Relaxed structures: BaAu2Ga2

A uniaxial stress strained BaAu2Ga2 along [001]. Positive strain is tensile. Indices refer to the conventional cell of the ordered crystal (I4/mmm). The atoms and the rest of the lattice relaxed, so that the only stress is the imposed one.

BaAu2Ga2 (I4/mmm), relaxed in LDA (GPAW):
{"group": "I4/mmm", "cell": {"a": 4.5, "c": 10.845}, "sites": [["Au", "4e", 0, 0, 0.3701], ["Ba", "2a", 0, 0, 0], ["Ga", "4d", 0, 0.5, 0.25]]}

BaAu2Ga2 (I4/mmm), relaxed in mBEEF (VASP):
{"group": "I4/mmm", "cell": {"a": 4.55, "c": 11.064}, "sites": [["Au", "4e", 0, 0, 0.3667], ["Ba", "2a", 0, 0, 0], ["Ga", "4d", 0, 0.5, 0.25]]}

BaAu2Ga2 (I4/mmm), relaxed in HSE12 (our DFT code):
{"group": "I4/mmm", "cell": {"a": 4.577, "c": 11.207}, "sites": [["Au", "4e", 0, 0, 0.3674], ["Ba", "2a", 0, 0, 0], ["Ga", "4d", 0, 0.5, 0.25]]}

BaAu2Ga2 (I4/mmm), relaxed in vdW-DF-C09 (SIESTA):
{"group": "I4/mmm", "cell": {"a": 4.569, "c": 10.96}, "sites": [["Au", "4e", 0, 0, 0.372], ["Ba", "2a", 0, 0, 0], ["Ga", "4d", 0, 0.5, 0.25]]}

BaAu2Ga2 (I4/mmm), +0.75% uniaxial strain along [001], relaxed in r2SCAN (our DFT code):
{"group": "I4/mmm", "cell": {"a": 4.566, "c": 11.156}, "sites": [["Au", "4e", 0, 0, 0.367], ["Ba", "2a", 0, 0, 0], ["Ga", "4d", 0, 0.5, 0.25]]}

BaAu2Ga2 (I4/mmm), +0.75% uniaxial strain along [001], relaxed in PBEsol (our DFT code):
{"group": "I4/mmm", "cell": {"a": 4.518, "c": 11.004}, "sites": [["Au", "4e", 0, 0, 0.3709], ["Ba", "2a", 0, 0, 0], ["Ga", "4d", 0, 0.5, 0.25]]}

BaAu2Ga2 (I4/mmm), +0.75% uniaxial strain along [001], relaxed in LDA (GPAW):
{"group": "I4/mmm", "cell": {"a": 4.486, "c": 10.925}, "sites": [["Au", "4e", 0, 0, 0.3707], ["Ba", "2a", 0, 0, 0], ["Ga", "4d", 0, 0.5, 0.25]]}

BaAu2Ga2 (I4/mmm), +0.75% uniaxial strain along [001], relaxed in mBEEF (VASP):
{"group": "I4/mmm", "cell": {"a": 4.541, "c": 11.148}, "sites": [["Au", "4e", 0, 0, 0.3667], ["Ba", "2a", 0, 0, 0], ["Ga", "4d", 0, 0.5, 0.25]]}

BaAu2Ga2 (I4/mmm), +0.75% uniaxial strain along [001], relaxed in HSE06 (our DFT code):
{"group": "I4/mmm", "cell": {"a": 4.569, "c": 11.283}, "sites": [["Au", "4e", 0, 0, 0.3683], ["Ba", "2a", 0, 0, 0], ["Ga", "4d", 0, 0.5, 0.25]]}

BaAu2Ga2 (I4/mmm), +0.75% uniaxial strain along [001], relaxed in HSE12 (our DFT code):
{"group": "I4/mmm", "cell": {"a": 4.566, "c": 11.291}, "sites": [["Au", "4e", 0, 0, 0.3676], ["Ba", "2a", 0, 0, 0], ["Ga", "4d", 0, 0.5, 0.25]]}

BaAu2Ga2 (I4/mmm), +0.75% uniaxial strain along [001], relaxed in vdW-DF-C09 (SIESTA):
{"group": "I4/mmm", "cell": {"a": 4.552, "c": 11.05}, "sites": [["Au", "4e", 0, 0, 0.3729], ["Ba", "2a", 0, 0, 0], ["Ga", "4d", 0, 0.5, 0.25]]}

BaAu2Ga2 (I4/mmm), +1.5% uniaxial strain along [001], relaxed in r2SCAN (our DFT code):
{"group": "I4/mmm", "cell": {"a": 4.554, "c": 11.239}, "sites": [["Au", "4e", 0, 0, 0.3672], ["Ba", "2a", 0, 0, 0], ["Ga", "4d", 0, 0.5, 0.25]]}

BaAu2Ga2 (I4/mmm), +1.5% uniaxial strain along [001], relaxed in PBEsol (our DFT code):
{"group": "I4/mmm", "cell": {"a": 4.505, "c": 11.086}, "sites": [["Au", "4e", 0, 0, 0.3714], ["Ba", "2a", 0, 0, 0], ["Ga", "4d", 0, 0.5, 0.25]]}

BaAu2Ga2 (I4/mmm), +1.5% uniaxial strain along [001], relaxed in LDA (GPAW):
{"group": "I4/mmm", "cell": {"a": 4.473, "c": 11.007}, "sites": [["Au", "4e", 0, 0, 0.3712], ["Ba", "2a", 0, 0, 0], ["Ga", "4d", 0, 0.5, 0.25]]}

BaAu2Ga2 (I4/mmm), +1.5% uniaxial strain along [001], relaxed in mBEEF (VASP):
{"group": "I4/mmm", "cell": {"a": 4.532, "c": 11.231}, "sites": [["Au", "4e", 0, 0, 0.3665], ["Ba", "2a", 0, 0, 0], ["Ga", "4d", 0, 0.5, 0.25]]}

BaAu2Ga2 (I4/mmm), +1.5% uniaxial strain along [001], relaxed in HSE06 (our DFT code):
{"group": "I4/mmm", "cell": {"a": 4.558, "c": 11.367}, "sites": [["Au", "4e", 0, 0, 0.3685], ["Ba", "2a", 0, 0, 0], ["Ga", "4d", 0, 0.5, 0.25]]}

BaAu2Ga2 (I4/mmm), +1.5% uniaxial strain along [001], relaxed in HSE12 (our DFT code):
{"group": "I4/mmm", "cell": {"a": 4.555, "c": 11.375}, "sites": [["Au", "4e", 0, 0, 0.3678], ["Ba", "2a", 0, 0, 0], ["Ga", "4d", 0, 0.5, 0.25]]}

BaAu2Ga2 (I4/mmm), +1.5% uniaxial strain along [001], relaxed in vdW-DF-C09 (SIESTA):
{"group": "I4/mmm", "cell": {"a": 4.539, "c": 11.133}, "sites": [["Au", "4e", 0, 0, 0.3736], ["Ba", "2a", 0, 0, 0], ["Ga", "4d", 0, 0.5, 0.25]]}

BaAu2Ga2 (I4/mmm), +2.25% uniaxial strain along [001], relaxed in r2SCAN (our DFT code):
{"group": "I4/mmm", "cell": {"a": 4.542, "c": 11.322}, "sites": [["Au", "4e", 0, 0, 0.3674], ["Ba", "2a", 0, 0, 0], ["Ga", "4d", 0, 0.5, 0.25]]}

BaAu2Ga2 (I4/mmm), +2.25% uniaxial strain along [001], relaxed in PBEsol (our DFT code):
{"group": "I4/mmm", "cell": {"a": 4.491, "c": 11.168}, "sites": [["Au", "4e", 0, 0, 0.3719], ["Ba", "2a", 0, 0, 0], ["Ga", "4d", 0, 0.5, 0.25]]}

BaAu2Ga2 (I4/mmm), +2.25% uniaxial strain along [001], relaxed in LDA (GPAW):
{"group": "I4/mmm", "cell": {"a": 4.459, "c": 11.088}, "sites": [["Au", "4e", 0, 0, 0.3716], ["Ba", "2a", 0, 0, 0], ["Ga", "4d", 0, 0.5, 0.25]]}

BaAu2Ga2 (I4/mmm), +2.25% uniaxial strain along [001], relaxed in mBEEF (VASP):
{"group": "I4/mmm", "cell": {"a": 4.523, "c": 11.314}, "sites": [["Au", "4e", 0, 0, 0.3662], ["Ba", "2a", 0, 0, 0], ["Ga", "4d", 0, 0.5, 0.25]]}

BaAu2Ga2 (I4/mmm), +2.25% uniaxial strain along [001], relaxed in HSE06 (our DFT code):
{"group": "I4/mmm", "cell": {"a": 4.547, "c": 11.451}, "sites": [["Au", "4e", 0, 0, 0.3687], ["Ba", "2a", 0, 0, 0], ["Ga", "4d", 0, 0.5, 0.25]]}

BaAu2Ga2 (I4/mmm), +2.25% uniaxial strain along [001], relaxed in HSE12 (our DFT code):
{"group": "I4/mmm", "cell": {"a": 4.544, "c": 11.459}, "sites": [["Au", "4e", 0, 0, 0.3681], ["Ba", "2a", 0, 0, 0], ["Ga", "4d", 0, 0.5, 0.25]]}

BaAu2Ga2 (I4/mmm), +2.25% uniaxial strain along [001], relaxed in vdW-DF-C09 (SIESTA):
{"group": "I4/mmm", "cell": {"a": 4.527, "c": 11.215}, "sites": [["Au", "4e", 0, 0, 0.3742], ["Ba", "2a", 0, 0, 0], ["Ga", "4d", 0, 0.5, 0.25]]}

BaAu2Ga2 (I4/mmm), +2.25% uniaxial strain along [001], other dimensions held, relaxed in r2SCAN (our DFT code):
{"group": "I4/mmm", "cell": {"a": 4.578, "c": 11.322}, "sites": [["Au", "4e", 0, 0, 0.3655], ["Ba", "2a", 0, 0, 0], ["Ga", "4d", 0, 0.5, 0.25]]}

BaAu2Ga2 (I4/mmm), +2.25% uniaxial strain along [001], other dimensions held, relaxed in PBEsol (our DFT code):
{"group": "I4/mmm", "cell": {"a": 4.532, "c": 11.168}, "sites": [["Au", "4e", 0, 0, 0.3707], ["Ba", "2a", 0, 0, 0], ["Ga", "4d", 0, 0.5, 0.25]]}

BaAu2Ga2 (I4/mmm), +2.25% uniaxial strain along [001], other dimensions held, relaxed in LDA (GPAW):
{"group": "I4/mmm", "cell": {"a": 4.5, "c": 11.088}, "sites": [["Au", "4e", 0, 0, 0.3705], ["Ba", "2a", 0, 0, 0], ["Ga", "4d", 0, 0.5, 0.25]]}

BaAu2Ga2 (I4/mmm), +2.25% uniaxial strain along [001], other dimensions held, relaxed in mBEEF (VASP):
{"group": "I4/mmm", "cell": {"a": 4.55, "c": 11.314}, "sites": [["Au", "4e", 0, 0, 0.3647], ["Ba", "2a", 0, 0, 0], ["Ga", "4d", 0, 0.5, 0.25]]}

BaAu2Ga2 (I4/mmm), +2.25% uniaxial strain along [001], other dimensions held, relaxed in HSE06 (our DFT code):
{"group": "I4/mmm", "cell": {"a": 4.58, "c": 11.451}, "sites": [["Au", "4e", 0, 0, 0.3674], ["Ba", "2a", 0, 0, 0], ["Ga", "4d", 0, 0.5, 0.25]]}

BaAu2Ga2 (I4/mmm), +2.25% uniaxial strain along [001], other dimensions held, relaxed in HSE12 (our DFT code):
{"group": "I4/mmm", "cell": {"a": 4.577, "c": 11.459}, "sites": [["Au", "4e", 0, 0, 0.3667], ["Ba", "2a", 0, 0, 0], ["Ga", "4d", 0, 0.5, 0.25]]}

BaAu2Ga2 (I4/mmm), +2.25% uniaxial strain along [001], other dimensions held, relaxed in vdW-DF-C09 (SIESTA):
{"group": "I4/mmm", "cell": {"a": 4.568, "c": 11.215}, "sites": [["Au", "4e", 0, 0, 0.3732], ["Ba", "2a", 0, 0, 0], ["Ga", "4d", 0, 0.5, 0.25]]}
